Crystal record: BaZnF2Cl2 (R-3m)

BaZnF2Cl2 was modelled from BaHgF2Cl2 (R-3m; itself made from BaF2 by substitution) by replacing Hg by Zn.

We optimised the atoms and lattice with plane-wave PBEsol in GPAW, keeping the symmetry. We then ran the hybrid HSE06@PBE (GPAW) on the result. For comparison we relaxed it with the machine-learned potential PET-MAD-S 1.6+D3(BJ).

Computing times, on virtual CPUs of a shared server
Method | k-points | One run
PBEsol (GPAW) | 6×6×6 | 1.8 min on 2 CPUs
HSE06@PBE (GPAW) | 4×4×4 | 5.8 min on 2 CPUs
PET-MAD-S 1.6+D3(BJ) | n/a | under 1 s on 1 CPU
One run is the wall time to compute the 6-atom cell from scratch, at fixed geometry with those k-points, plus any analysis of its bands, orbitals and charges, which differs between methods.

A machine-learned potential finds that this structure, once disturbed, distorts and gains at least 352 meV per atom.

The crystal is trigonal (R-3m). Its primitive cell in POSCAR format:
BaZnF2Cl2
1.0
-5.1409 0 0
2.5705 -4.4522 0
2.5705 1.4841 6.0246
F Cl Ba Zn
2 2 1 1
Direct
0.7279 0.3639 0.0918
0.2721 0.6361 0.9082
0.2357 0.1179 0.3536
0.7643 0.8821 0.6464
0 0.5 0.5
0 0 0

Ba has 6 Cl at 3.10 and 2 F at 2.46 Å.

Property | Method and value
Band gap (eV) | PBEsol gives 3.17, HSE06@PBE gives 5.36
Formation energy (eV/atom) | PBEsol gives −2.059, PET-MAD-S 1.6+D3(BJ) gives −2.359
Volume per atom (Å³) | PBEsol gives 22.98, PET-MAD-S 1.6+D3(BJ) gives 23.15
Harmonic-mean electron mass (m_e) | PBEsol gives 0.670

In PBEsol the gap is indirect; the valence edge is mainly F p. Local-orbital PBE in the program CP2K disagrees on the volume per atom, giving 25.13 Å³.

At 0 K, PET-MAD-S 1.6+D3(BJ) finds it unstable against strain.